Y4Ir7Ge6 (Im-3m)

The starting structure is a calculated one from the Open Quantum Materials Database.

r2SCAN: meta-GGA DFT (our DFT code), gave the structure
PBEsol: plane-wave DFT (our DFT code), relaxed for itself
PET-OMat-S: machine-learned potential, relaxed for itself
HISS: hybrid DFT (our DFT code), relaxed for itself

Computing times, on virtual CPUs of a shared AMD EPYC server
Method | k-points | One run
r2SCAN (our DFT code) | 5×5×5 | 42 s on 1 CPU
r2SCAN (VASP) | 5×5×5 | not given
PBEsol (our DFT code) | 5×5×5 | 27 s on 1 CPU
r2SCAN+SOC (our DFT code) | 5×5×5 | 79 s on 2 CPUs
v2-sregTM (VASP) | 5×5×5 | not given
HISS (our DFT code) | 5×5×5 | 44 s on 12 CPUs
HSE06 (our DFT code) | 5×5×5 | 38 s on 12 CPUs
PET-OMat-S | n/a | under 1 s on 1 CPU
One run is the wall time to compute the 17-atom cell from scratch, at fixed geometry with those k-points, plus any analysis of its bands, orbitals and charges, which differs between methods.

HISS tends to make a metal's bands too wide and its moments too large, so a GGA is often nearer to measurement. HISS is a doubly range-separated hybrid on PBE, with exact exchange only at middle range. The density of states is a broadened average over interpolated bands, and can be 20% or more from the value at the Fermi level itself. The k-mesh alone can make changes of about 3% in the density of states, so its trend here is hardly resolved.

The crystal is cubic (Im-3m). Its primitive cell in extended XYZ format, in Å:
17
Lattice="-4.1798 4.1798 4.1798 4.1798 -4.1798 4.1798 4.1798 4.1798 -4.1798" pbc="T T T"
Ge 2.675 0 0
Ge 5.685 0 0
Ge 0 2.675 0
Ge 0 5.685 0
Ge 0 0 2.675
Ge 0 0 5.685
Y 2.09 2.09 2.09
Y -2.09 2.09 2.09
Y 2.09 2.09 -2.09
Y 2.09 -2.09 2.09
Ir 0 0 0
Ir 2.09 0 4.18
Ir 2.09 4.18 0
Ir 0 2.09 4.18
Ir 4.18 2.09 0
Ir 4.18 0 2.09
Ir 0 4.18 2.09

Method | Formation energy (eV/atom) | Bulk modulus (GPa) | Density of states within 0.4 eV of E_F (states/eV per atom) | Shear modulus (GPa)
r2SCAN | −0.949 | n/a | 0.35 | n/a
PBEsol | −0.901 | 175 | 0.39 | 107
PET-OMat-S | −0.873 | 152 | n/a | 88
HISS | n/a | n/a | 0.27 | n/a

At 0 K, PBEsol finds no imaginary vibration at the zone centre.